NaAsF4 (Cmcm)

This crystal was derived from NaBF4 (Cmcm) by replacing B by As.

Structure relaxed by PBEsol in the program VASP. Also run on that structure: the hybrid HSE06@PBE (GPAW).

Computing times, on virtual CPUs of a shared server
Method | k-points | One run
PBEsol (VASP) | 5×5×4 | not given
HSE06@PBE (GPAW) | 3×3×2 | 2.5 min on 2 CPUs
One run is the wall time to compute the 12-atom cell from scratch, at fixed geometry with those k-points, plus any analysis of its bands, orbitals and charges, which differs between methods.

An atom moved by 1.7 Å as the cell relaxed, so its bonds may not be those that it was built with. The cell's proportions changed by 25% as it relaxed. A machine-learned potential finds that this structure, once disturbed, distorts and gains at least 29 meV per atom. In PBEsol, the valence edge lies off the points of symmetry and was only roughly located, which at times puts the hole mass 10% or more off.

The crystal is orthorhombic (Cmcm). Its primitive cell in extended XYZ format, in Å:
12
Lattice="3.8509 -4.1023 0 3.8509 4.1023 0 0 0 7.3248" pbc="T T T"
As 3.851 2.508 1.831
As 3.851 -2.508 5.494
F 3.851 1.253 3.119
F 3.851 -1.253 6.781
F 3.851 1.253 0.544
F 3.851 -1.253 4.206
F 1.886 1.823 5.494
F 5.816 -1.823 1.831
F 5.816 1.823 5.494
F 1.886 -1.823 1.831
Na 3.851 -0.841 1.831
Na 3.851 0.841 5.494

Na has 6 F at 2.20 to 2.46 Å; As has 4 F at 1.80 to 1.90 Å.

Band gap (eV): PBEsol gives 4.53, HSE06@PBE gives 6.09
Formation energy (eV/atom): PBEsol gives −2.323
Volume per atom (Å³): PBEsol gives 19.29
Harmonic-mean hole mass (m_e): PBEsol gives 4.61

In PBEsol the gap is nearly direct; the valence edge is mainly F p; the conduction edge is mainly As p and F p. PBE+D3(BJ) in the program GPAW has no result, as it relaxes the crystal to another structure. Local-orbital PBE+D3(BJ) in the program SIESTA has no result, as it relaxes the crystal to another structure.

At 0 K, PBEsol in the program GPAW finds a vibration that is very soft or unstable.